Relaxed structures: Sc2Al3N5

In Sc2Al3N5, every Al atom was replaced by Ga or In. Each began in the structure of Sc2Al3N5, and the atoms and the lattice relaxed within its symmetry.

Sc2Al3N5 (Imm2), relaxed in PBEsol:
{"group": "Imm2", "cell": {"a": 3.22, "b": 16.683, "c": 4.406}, "sites": [["Al", "2b", 0, 0.5, 0.9935], ["Al", "4d", 0, 0.0919, 0.9975], ["N", "2a", 0, 0, 0.7357], ["N", "4d", 0, 0.1918, 0.784], ["N", "4d", 0, 0.4096, 0.7337], ["Sc", "4d", 0, 0.3051, 0.9952]]}

Sc2Al3N5 (Imm2), relaxed in r2SCAN+rVV10:
{"group": "Imm2", "cell": {"a": 3.219, "b": 16.731, "c": 4.39}, "sites": [["Al", "2a", 0, 0, 0.9931], ["Al", "4d", 0, 0.4085, 0.9973], ["N", "2b", 0, 0.5, 0.7353], ["N", "4d", 0, 0.0897, 0.7329], ["N", "4d", 0, 0.3089, 0.7865], ["Sc", "4d", 0, 0.1945, 0.9941]]}

Sc2Ga3N5 (Imm2), relaxed in r2SCAN+rVV10:
{"group": "Imm2", "cell": {"a": 3.276, "b": 16.688, "c": 4.559}, "sites": [["Ga", "2b", 0, 0.5, 0.9928], ["Ga", "4d", 0, 0.094, 0.9973], ["N", "2a", 0, 0, 0.7367], ["N", "4d", 0, 0.1947, 0.7753], ["N", "4d", 0, 0.4069, 0.7362], ["Sc", "4d", 0, 0.3042, 0.0014]]}

Sc2In3N5 (Imm2), relaxed in PBEsol:
{"group": "Imm2", "cell": {"a": 3.496, "b": 17.321, "c": 4.929}, "sites": [["In", "2a", 0, 0, 0.0011], ["In", "4d", 0, 0.397, 0.0002], ["N", "2b", 0, 0.5, 0.2455], ["N", "4d", 0, 0.1036, 0.243], ["N", "4d", 0, 0.2957, 0.2611], ["Sc", "4d", 0, 0.2017, 0.9974]]}

Sc2In3N5 (Imm2), relaxed in r2SCAN+rVV10:
{"group": "Imm2", "cell": {"a": 3.5, "b": 17.359, "c": 4.936}, "sites": [["In", "2b", 0, 0.5, 0.9988], ["In", "4d", 0, 0.1026, 0.9996], ["N", "2a", 0, 0, 0.754], ["N", "4d", 0, 0.2039, 0.74], ["N", "4d", 0, 0.3968, 0.7564], ["Sc", "4d", 0, 0.2986, 0.0025]]}

Sc2Ga3N5 (Imm2), held on the lattice of Sc2Al3N5, relaxed in r2SCAN:
{"group": "Imm2", "cell": {"a": 3.222, "b": 16.714, "c": 4.414}, "sites": [["Ga", "2b", 0, 0.5, 0.9934], ["Ga", "4d", 0, 0.0936, 0.9964], ["N", "2a", 0, 0, 0.7379], ["N", "4d", 0, 0.1943, 0.7789], ["N", "4d", 0, 0.4076, 0.7377], ["Sc", "4d", 0, 0.3045, 0.9963]]}

Sc2Ga3N5 (Imm2), held on the lattice of Sc2Al3N5, relaxed in PBEsol:
{"group": "Imm2", "cell": {"a": 3.22, "b": 16.682, "c": 4.407}, "sites": [["Ga", "2a", 0, 0, 0.9937], ["Ga", "4d", 0, 0.4061, 0.9966], ["N", "2b", 0, 0.5, 0.7384], ["N", "4d", 0, 0.0929, 0.7385], ["N", "4d", 0, 0.3053, 0.7775], ["Sc", "4d", 0, 0.1959, 0.9963]]}

Sc2Ga3N5 (Imm2), held on the lattice of Sc2Al3N5, relaxed in r2SCAN+rVV10:
{"group": "Imm2", "cell": {"a": 3.219, "b": 16.727, "c": 4.392}, "sites": [["Ga", "2b", 0, 0.5, 0.9937], ["Ga", "4d", 0, 0.0935, 0.9963], ["N", "2a", 0, 0, 0.738], ["N", "4d", 0, 0.1942, 0.7795], ["N", "4d", 0, 0.4077, 0.7379], ["Sc", "4d", 0, 0.3045, 0.9954]]}
